Relaxed structures: MnS2

One point defect at a time was put into MnS2: S vacancy (site 2 of 4); Cu interstitial. The perfect cell has 24 atoms. Its lattice was held, and the atoms relaxed.

MnS2 (Pm), spin-polarized, relaxed in rVV10:
{"group": "Pm", "cell": {"a": 5.651, "b": 3.329, "c": 11.391, "beta": 90.0}, "sites": [["Mn", "1a", 0.0321, 0, 0.9992], ["Mn", "1a", 0.4117, 0, 0.494], ["Mn", "1b", 0.5885, 0.5, 0.994], ["Mn", "1b", 0.9677, 0.5, 0.4992], ["S", "1a", 0.1082, 0, 0.6257], ["S", "1a", 0.3958, 0, 0.1041], ["S", "1a", 0.7284, 0, 0.8671], ["S", "1a", 0.7743, 0, 0.3886], ["S", "1b", 0.2257, 0.5, 0.8887], ["S", "1b", 0.2715, 0.5, 0.3671], ["S", "1b", 0.6042, 0.5, 0.6042], ["S", "1b", 0.8918, 0.5, 0.1257]]}

A neutral Cu interstitial in MnS2 (Pm), 24-atom cell, spin-polarized, relaxed in rVV10 (doubtful: the cells may differ in a second way, such as a distortion that only some of them made, so their differences needn't come from the stated change):
25
Lattice="3.3286 5.651 0 3.3286 -5.651 0 3.3286 0 -11.3914" pbc="T T T"
Mn 6.608 -0.481 -11.367
Mn 4.993 2.3 -11.372
Mn 8.322 2.597 -11.359
Mn 6.706 5.17 -11.367
S 8.322 0.559 -10.128
S 6.697 -2.315 -9.99
S 4.993 0.456 -9.994
S 6.618 3.337 -9.99
S 3.315 1.386 -7.242
S 6.671 1.386 -7.242
S 4.993 -1.469 -7.042
S 4.993 4.214 -6.965
Mn 4.993 0.568 -5.855
Mn 4.993 -5.004 -5.787
Mn 3.364 -2.552 -5.755
Mn 6.622 -2.552 -5.755
S 3.309 -0.507 -4.541
S 6.677 -0.507 -4.541
S 4.993 -3.325 -4.284
S 4.993 2.329 -4.335
Cu 4.993 0.305 -3.043
S 1.664 -1.314 -1.445
S 3.263 -4.194 -1.308
S 4.993 -1.371 -1.33
S 3.395 1.457 -1.308
